Relaxed structures: LiMg2Pt

Films of LiMg2Pt with (110) faces were cut to different thicknesses. Each has the bulk's composition, and bare surfaces. The in-plane lattice was held at the bulk's, and all atoms relaxed.

The (110) surface of LiMg2Pt (Fm-3m), 4.5 Å film, relaxed in PBEsol (VASP):
8
Lattice="6.3656 0 0 0 4.5012 0 0 0 15.2506" pbc="T T F"
Mg 1.425 0 6.388
Mg 4.941 0 6.388
Li 3.183 2.251 6.454
Pt 0 2.251 6.945
Pt 3.183 0 8.306
Li 0 0 8.796
Mg 1.758 2.251 8.863
Mg 4.607 2.251 8.863

The (110) surface of LiMg2Pt (Fm-3m), 6.8 Å film, relaxed in PBEsol (VASP):
12
Lattice="6.3656 0 0 0 4.5012 0 0 0 17.5012" pbc="T T F"
Li 3.183 2.251 6.401
Mg 1.483 0 6.511
Mg 4.882 0 6.511
Pt 0 2.251 6.705
Li 0 0 8.751
Pt 3.183 0 8.751
Mg 1.64 2.251 8.751
Mg 4.725 2.251 8.751
Pt 0 2.251 10.796
Mg 1.483 0 10.99
Mg 4.882 0 10.99
Li 3.183 2.251 11.1

The (110) surface of LiMg2Pt (Fm-3m), 9.0 Å film, relaxed in PBEsol (VASP):
16
Lattice="6.3656 0 0 0 4.5012 0 0 0 19.7517" pbc="T T F"
Mg 1.487 0 6.409
Mg 4.879 0 6.409
Li 3.183 2.251 6.562
Pt 0 2.251 6.754
Pt 3.183 0 8.596
Li 0 0 8.66
Mg 1.593 2.251 8.838
Mg 4.773 2.251 8.838
Mg 1.59 0 10.914
Mg 4.776 0 10.914
Li 3.183 2.251 11.092
Pt 0 2.251 11.155
Pt 3.183 0 12.998
Li 0 0 13.19
Mg 1.696 2.251 13.343
Mg 4.669 2.251 13.343

The (110) surface of LiMg2Pt (Fm-3m), 11.3 Å film, relaxed in PBEsol (VASP):
20
Lattice="6.3656 0 0 0 4.5012 0 0 0 22.0023" pbc="T T F"
Li 3.183 2.251 6.446
Mg 1.475 0 6.477
Mg 4.891 0 6.477
Pt 0 2.251 6.727
Pt 3.183 0 8.649
Li 0 0 8.802
Mg 1.61 2.251 8.793
Mg 4.756 2.251 8.793
Mg 1.618 0 11.001
Mg 4.747 0 11.001
Pt 0 2.251 11.001
Li 3.183 2.251 11.001
Li 0 0 13.201
Mg 1.61 2.251 13.209
Mg 4.756 2.251 13.209
Pt 3.183 0 13.353
Pt 0 2.251 15.275
Mg 1.475 0 15.525
Mg 4.891 0 15.525
Li 3.183 2.251 15.557
